Relaxed structures: Ge3Si3N8

Biaxial strain was applied to Ge3Si3N8 in the (010) plane. Positive strain is tensile. The atoms and the rest of the lattice relaxed, so that the only stress is the imposed one.

Ge3Si3N8 (C2), +0.75% biaxial strain in the (010) plane, relaxed in PBE (GPAW):
{"group": "C2", "cell": {"a": 9.533, "b": 6.656, "c": 6.695, "beta": 134.45}, "sites": [["Ge", "2b", 0, 0.6155, 0.5], ["Ge", "4c", 0.1216, 0.0027, 0.3724], ["N", "4c", 0.0382, 0.7767, 0.7614], ["N", "4c", 0.0383, 0.232, 0.823], ["N", "4c", 0.215, 0.5332, 0.2377], ["N", "4c", 0.2244, 0.458, 0.7001], ["Si", "2a", 0, 0.3831, 0], ["Si", "4c", 0.2488, 0.7481, 0.1187]]}

Ge3Si3N8 (C2), +1.5% biaxial strain in the (010) plane, relaxed in PBE (GPAW):
{"group": "C2", "cell": {"a": 9.604, "b": 6.603, "c": 6.745, "beta": 134.45}, "sites": [["Ge", "2b", 0, 0.6156, 0.5], ["Ge", "4c", 0.1226, 0.0028, 0.3733], ["N", "4c", 0.0391, 0.7765, 0.7623], ["N", "4c", 0.0391, 0.2323, 0.8239], ["N", "4c", 0.2148, 0.5328, 0.2382], ["N", "4c", 0.224, 0.4582, 0.6988], ["Si", "2a", 0, 0.3831, 0], ["Si", "4c", 0.2488, 0.748, 0.1181]]}

Ge3Si3N8 (C2), +2.25% biaxial strain in the (010) plane, relaxed in PBE (GPAW):
{"group": "C2", "cell": {"a": 9.675, "b": 6.552, "c": 6.795, "beta": 134.45}, "sites": [["Ge", "2b", 0, 0.6157, 0.5], ["Ge", "4c", 0.1236, 0.0028, 0.3742], ["N", "4c", 0.0398, 0.2326, 0.8247], ["N", "4c", 0.0399, 0.7764, 0.763], ["N", "4c", 0.2145, 0.5324, 0.2387], ["N", "4c", 0.2236, 0.4584, 0.6976], ["Si", "2a", 0, 0.383, 0], ["Si", "4c", 0.2488, 0.748, 0.1176]]}

Ge3Si3N8 (C2), +2.25% biaxial strain in the (010) plane, other dimensions held, relaxed in PBE (GPAW):
{"group": "C2", "cell": {"a": 9.675, "b": 6.709, "c": 6.795, "beta": 134.45}, "sites": [["Ge", "2b", 0, 0.6159, 0.5], ["Ge", "4c", 0.1222, 0.0025, 0.3727], ["N", "4c", 0.0402, 0.2305, 0.8266], ["N", "4c", 0.0404, 0.7783, 0.762], ["N", "4c", 0.2131, 0.5347, 0.2375], ["N", "4c", 0.2223, 0.4564, 0.6962], ["Si", "2a", 0, 0.3829, 0], ["Si", "4c", 0.2487, 0.7482, 0.1186]]}
